Cd3PtAu2 (P4/mmm)

Cd3PtAu2 was modelled from Mg3PtAu2 (P4/mmm) by replacing Mg by Cd.

Method
We optimised the atoms and lattice with plane-wave PBEsol in VASP, keeping the symmetry. We then ran the hybrid HSE06 (VASP) on the result. For comparison we relaxed it with the machine-learned potential PET-OMAD-S and r2SCAN (VASP).

Computing times, on virtual CPUs of a shared Intel Xeon server
Method | k-points | One run
PBEsol (VASP) | 12×12×4 | 93 s on 1 CPU
r2SCAN (VASP) | 12×12×4 | 3.4 min on 1 CPU
OFR2 (VASP) | 12×12×4 | 2 min on 1 CPU
HSE06 (VASP) | 10×10×4 | 12 min on 16 CPUs
HSE03 (VASP) | 10×10×4 | 13 min on 16 CPUs
PET-OMAD-S | n/a | under 1 s on 1 CPU
One run is the wall time to compute the 6-atom cell from scratch, at fixed geometry with those k-points, plus any analysis of its bands, orbitals and charges, which differs between methods. HSE06 (VASP) takes its exact exchange from every second k-point along each axis. HSE03 (VASP) takes its exact exchange from every second k-point along each axis.

The cell's proportions changed by 24% as it relaxed. HSE06 tends to make a metal's bands too wide and its moments too large, so a GGA is often nearer to measurement. The density of states is a broadened average over interpolated bands, and can be 20% or more from the value at the Fermi level itself.

Structure
The crystal is tetragonal (P4/mmm). Its primitive cell in fractional coordinates:
a, b, c = 3.019, 3.019, 11.671 Å; α, β, γ = 90°, 90°, 90°
Cd 0 0 0
Cd 0 0 0.3412
Cd 0 0 0.6588
Pt 0.5 0.5 0.5
Au 0.5 0.5 0.1696
Au 0.5 0.5 0.8304

Stability
At 0 K, PBEsol finds almost no stiffness against one strain.

Properties
Property | PBEsol | HSE06 | PET-OMAD-S | r2SCAN
Formation energy (eV/atom) | −0.210 | n/a | −0.218 | −0.250
Volume per atom (Å³) | 17.73 | n/a | 17.67 | 18.27
Bulk modulus (GPa) | n/a | n/a | 122 | n/a
Density of states at E_F (states/eV per atom) | 0.32 | 0.24 | n/a | 0.30
Highest phonon at Γ (cm⁻¹) | 160 | n/a | 159 | 152

It has no band gap in PBEsol. It has none in HSE06 or HSE03 either.